Relaxed structures: In2SeS

One point defect at a time was put into In2SeS: S-on-Se antisite (site 2 of 3); In vacancy (site 1 of 6). The perfect cell has 36 atoms. Its lattice was held, and the atoms relaxed.

A neutral S-on-Se antisite (site 2 of 3) in In2SeS (Cm), 36-atom cell, relaxed in PBE+D3(BJ) (VASP):
36
Lattice="8.2674 -5.9416 -0.0067 -8.2674 -5.9416 0.0067 -1.3373 -5.9416 -10.1811" pbc="T T T"
S -5.595 -13.857 -9.556
S 2.682 -11.883 -9.573
S -5.595 -9.909 -9.556
Se -2.534 -15.842 -8.892
Se -2.546 -11.883 -8.886
Se -2.534 -7.924 -8.892
In 1.824 -11.883 -7.185
In -6.439 -9.933 -7.162
In 1.828 -7.892 -7.168
In -0.943 -11.883 -6.768
In 7.329 -9.907 -6.771
In -0.939 -7.918 -6.764
S -5.12 -11.883 -6.21
Se 3.288 -9.889 -6.23
Se -4.979 -7.936 -6.223
S -1.905 -13.864 -5.479
S -1.905 -9.903 -5.479
S -1.916 -5.942 -5.477
In 2.316 -9.905 -3.76
In -5.951 -7.92 -3.754
In 2.323 -5.942 -3.805
In -0.453 -9.905 -3.396
In 7.814 -7.92 -3.402
In -0.445 -5.942 -3.407
Se -4.493 -9.909 -2.789
Se 3.775 -7.916 -2.796
Se -4.486 -5.942 -2.778
S -1.457 -11.883 -2.144
S -1.446 -7.918 -2.146
S -1.446 -3.965 -2.146
In 2.744 -7.92 -0.353
In 2.744 -3.963 -0.353
In -5.531 -5.942 -0.349
In -0.031 -7.916 -0.03
In 8.232 -5.942 -0.04
In -0.031 -3.967 -0.03

A neutral In vacancy (site 1 of 6) in In2SeS (Cm), 36-atom cell, relaxed in PBE+D3(BJ) (VASP):
35
Lattice="8.2674 -5.9416 -0.0067 -8.2674 -5.9416 0.0067 -1.3373 -5.9416 -10.1811" pbc="T T T"
S -5.514 -13.864 -9.459
S 2.695 -11.891 -9.51
S -5.572 -9.895 -9.504
Se -2.198 -15.711 -9.134
Se -2.198 -12.016 -9.134
Se -2.54 -7.922 -8.985
In 2.01 -11.835 -7.174
In -6.258 -9.951 -7.167
In 1.854 -7.922 -7.102
In -0.774 -11.903 -6.859
In -9.041 -9.883 -6.852
In -0.949 -7.922 -6.861
Se -4.915 -7.922 -6.13
Se -4.974 -11.968 -5.965
Se 3.293 -9.817 -5.972
S -1.982 -9.953 -5.694
S -1.982 -5.891 -5.694
S -1.836 -13.864 -5.603
In -5.947 -7.922 -3.699
In 2.105 -9.906 -3.589
In 2.105 -5.938 -3.589
In -0.481 -13.864 -3.458
In -0.672 -9.977 -3.543
In -0.672 -5.867 -3.543
Se -4.547 -9.959 -2.739
Se -4.547 -5.885 -2.739
S -1.534 -7.922 -2.291
S -1.533 -11.938 -2.172
S -1.533 -3.906 -2.172
Se 2.634 -7.922 -1.793
In 0.273 -7.922 -0.488
In -5.389 -5.907 -0.222
In 2.878 -3.995 -0.229
In 0.057 -3.896 -0.154
In -8.21 -6.007 -0.147
